Relaxed structures: In4Ga2P3Sb3

In In4Ga2P3Sb3, one In atom in 8 (site 2 of 2) was replaced by Al or Ge. All runs used one cell of 24 atoms, in which the atoms and the lattice relaxed.

In4Ga2P3Sb3 (P1), relaxed in r2SCAN:
24
Lattice="-0.0393 6.1116 6.0758 -0.0385 -6.1115 6.0756 9.0339 -3.0564 -0.0584" pbc="T T T"
Sb 3.004 -0.949 0.087
Ga 1.437 0.679 1.444
In 4.547 -2.579 1.748
P 2.853 1.973 2.911
Sb -0.019 -0.876 3.037
P 6.141 -1.083 3.107
In 4.449 -5.635 4.269
In 4.448 0.477 4.269
In 1.469 -2.712 4.583
Ga 7.558 -2.377 4.573
In 1.469 3.4 4.583
Sb 5.991 -4.005 5.93
Sb 5.991 2.106 5.931
P -0.039 -4.173 6.076
P -0.039 1.939 6.076
Sb 2.965 -0.949 6.163
In 7.487 -5.768 7.51
In 7.486 0.343 7.51
Ga 1.398 0.679 7.52
In 4.508 -2.579 7.824
P 2.814 1.973 8.986
Sb -0.058 -0.876 9.113
P 6.103 -1.083 9.183
Ga 7.519 -2.377 10.649

In4Ga2P3Sb3 (P1), relaxed in PBEsol:
24
Lattice="-0.0392 6.0825 6.0509 -0.038 -6.0823 6.0507 8.9776 -3.042 -0.0581" pbc="T T T"
Sb 2.994 -0.947 0.091
Ga 1.428 0.678 1.434
In 4.522 -2.572 1.751
P 2.831 1.964 2.901
Sb -0.019 -0.872 3.025
P 6.107 -1.078 3.092
In 4.417 -5.614 4.242
In 4.417 0.469 4.242
In 1.464 -2.697 4.567
Ga 7.512 -2.364 4.559
In 1.463 3.386 4.567
Sb 5.945 -3.988 5.902
Sb 5.944 2.095 5.902
P -0.038 -4.147 6.051
Sb 2.956 -0.947 6.142
P -0.039 1.936 6.051
In 7.436 -5.739 7.476
In 7.436 0.343 7.476
Ga 1.389 0.678 7.485
In 4.484 -2.572 7.802
P 2.793 1.964 8.952
P 6.069 -1.077 9.143
Sb -0.058 -0.872 9.076
Ga 7.473 -2.364 10.609

Al substituting for In (site 2 of 2) in In4Ga2P3Sb3 (P1), 1 in 8, relaxed in r2SCAN:
24
Lattice="-0.0289 6.0723 6.0354 -0.0251 -6.0741 6.0372 9 -3.0394 -0.04" pbc="T T T"
Ga 1.425 0.671 1.448
In 4.509 -2.544 1.728
Sb 8.972 -3.916 2.988
P 2.763 2.021 2.971
P 6.095 -1.055 3.087
In 4.452 -5.626 4.268
In 4.416 0.507 4.253
Al 1.457 3.348 4.542
In 1.479 -2.702 4.557
Ga 7.525 -2.334 4.553
Sb 5.974 -3.971 5.931
Sb 5.982 2.097 5.905
P -0.025 -4.153 6.039
P 0.047 1.981 5.957
Sb 2.975 -0.954 6.129
Sb 2.874 5.051 6.062
In 7.498 0.337 7.443
In 7.494 -5.719 7.489
Ga 1.423 0.678 7.462
In 4.483 -2.56 7.827
P 2.837 1.947 8.938
P 6.135 -1.088 9.127
Sb 0.044 -0.934 9.103
Ga 7.543 -2.39 10.586

Al substituting for In (site 2 of 2) in In4Ga2P3Sb3 (P1), 1 in 8, relaxed in PBEsol:
24
Lattice="-0.0319 6.0498 6.0132 -0.0283 -6.0488 6.0122 8.9413 -3.0274 -0.0454" pbc="T T T"
Sb 2.889 -1.021 0.028
Ga 1.415 0.67 1.436
In 4.483 -2.536 1.73
Sb 8.912 -3.9 2.972
P 2.741 2.007 2.956
P 6.061 -1.046 3.068
In 4.416 -5.611 4.24
In 4.384 0.499 4.225
In 1.472 -2.69 4.54
Ga 7.471 -2.323 4.535
Al 1.448 3.331 4.525
Sb 5.919 -3.954 5.901
P 0.038 1.978 5.937
Sb 5.93 2.093 5.876
P -0.029 -4.126 6.015
Sb 2.963 -0.95 6.107
In 7.44 0.339 7.405
Ga 1.408 0.681 7.426
In 7.44 -5.689 7.451
In 4.452 -2.554 7.807
P 2.811 1.943 8.904
P 6.095 -1.079 9.086
Sb 0.044 -0.925 9.067
Ga 7.49 -2.376 10.543

Ge substituting for In (site 2 of 2) in In4Ga2P3Sb3 (P1), 1 in 8, relaxed in r2SCAN:
24
Lattice="-0.0541 6.1286 6.0968 -0.0364 -6.0807 6.0487 8.9932 -3.0656 -0.08" pbc="T T T"
Sb 2.918 -0.961 0.065
Ga 1.395 0.691 1.448
In 4.509 -2.574 1.716
P 2.751 2.001 2.945
Sb 8.951 -3.933 2.953
P 6.086 -1.07 3.081
In 4.394 0.491 4.245
In 4.459 -5.638 4.251
Ga 7.525 -2.341 4.541
In 1.461 -2.697 4.56
Ge 1.494 3.405 4.603
Sb 5.976 -3.974 5.94
Sb 5.924 2.118 5.915
P 8.94 -7.21 5.965
P 0.02 2.024 6.026
Sb 2.937 -0.933 6.149
In 7.479 -5.751 7.497
In 7.449 0.367 7.467
Ga 1.414 0.72 7.519
In 4.455 -2.557 7.827
P 2.804 1.999 9.006
P 6.086 -1.073 9.153
Sb 0.001 -0.891 9.163
Ga 7.487 -2.369 10.63

Ge substituting for In (site 2 of 2) in In4Ga2P3Sb3 (P1), 1 in 8, relaxed in PBEsol:
24
Lattice="-0.0556 6.1005 6.0718 -0.0342 -6.0519 6.0231 8.94 -3.0541 -0.0797" pbc="T T T"
Sb 2.911 -0.957 0.072
Ga 1.38 0.689 1.44
In 4.487 -2.57 1.718
Sb 8.894 -3.92 2.943
P 2.724 1.992 2.941
P 6.055 -1.067 3.065
In 4.435 -5.621 4.224
In 4.363 0.479 4.215
In 1.458 -2.685 4.543
Ga 7.48 -2.329 4.528
Ge 1.491 3.396 4.586
P 8.887 -7.172 5.939
Sb 5.93 -3.957 5.916
Sb 5.876 2.105 5.885
P 0.022 2.023 5.999
Sb 2.929 -0.932 6.128
In 7.4 0.365 7.428
In 7.434 -5.722 7.462
Ga 1.407 0.72 7.48
In 4.428 -2.553 7.809
P 2.785 1.988 8.972
P 6.056 -1.07 9.11
Sb 0.004 -0.884 9.122
Ga 7.444 -2.36 10.587
